Computed properties of Ba3STe2 (I4/mmm)

This crystal was derived from Sr3STe2 (I4/mmm) by replacing Sr by Ba.

Structure relaxed by PBEsol in the program Quantum ESPRESSO. Also run on that structure: the hybrid HSE06 (VASP). Relaxed separately: the machine-learned potential PET-MAD-S 1.6 and r2SCAN (VASP).

Computing times, on virtual CPUs of a shared Intel Xeon server
Method | k-points | One run
PBEsol (Quantum ESPRESSO) | 5×5×5 | 4.9 min on 1 CPU
r2SCAN (VASP) | 5×5×5 | not given
SCAN+rVV10 (VASP) | 5×5×5 | not given
MN15 (VASP) | 3×3×3 | not given
HSE06 (VASP) | 3×3×3 | not given
PET-MAD-S 1.6 | n/a | under 1 s on 1 CPU
One run is the wall time to compute the 6-atom cell from scratch, at fixed geometry with those k-points, plus any analysis of its bands, orbitals and charges, which differs between methods.

Spin-orbit coupling is left out of the properties listed below, though the crystal holds Te. The formation energy's elemental references include the S8 molecule.

The crystal is tetragonal (I4/mmm). Its primitive cell in fractional coordinates:
a, b, c = 4.798, 4.798, 10.644 Å; α, β, γ = 103.03°, 76.97°, 90°
S 0.5 0.5 0
Ba 0 0 0
Ba 0.3421 0.6579 0.3157
Ba 0.6579 0.3421 0.6843
Te 0.1683 0.8317 0.6633
Te 0.8317 0.1683 0.3367

Property | Method and value
Band gap (eV) | PBEsol gives 1.38, HSE06 gives 2.24, r2SCAN gives 1.96
Formation energy (eV/atom) | PBEsol gives −1.847, PET-MAD-S 1.6 gives −2.224, r2SCAN gives −2.169
Volume per atom (Å³) | PBEsol gives 38.71, PET-MAD-S 1.6 gives 40.05, r2SCAN gives 40.52
Bulk modulus (GPa) | PBEsol gives 35, PET-MAD-S 1.6 gives 34
Harmonic-mean electron mass (m_e) | PBEsol gives 0.361
Harmonic-mean hole mass (m_e) | PBEsol gives 0.36, r2SCAN gives 0.43

In PBEsol the gap is indirect; the valence edge is mainly Te p; the conduction edge is mainly Ba d. MN15 typically makes a semiconductor's gap 1.1 eV too wide. The hybrid MN15 in the program VASP disagrees on the band gap, giving 3.28 eV.

At 0 K, PBEsol finds no imaginary vibration at the zone centre.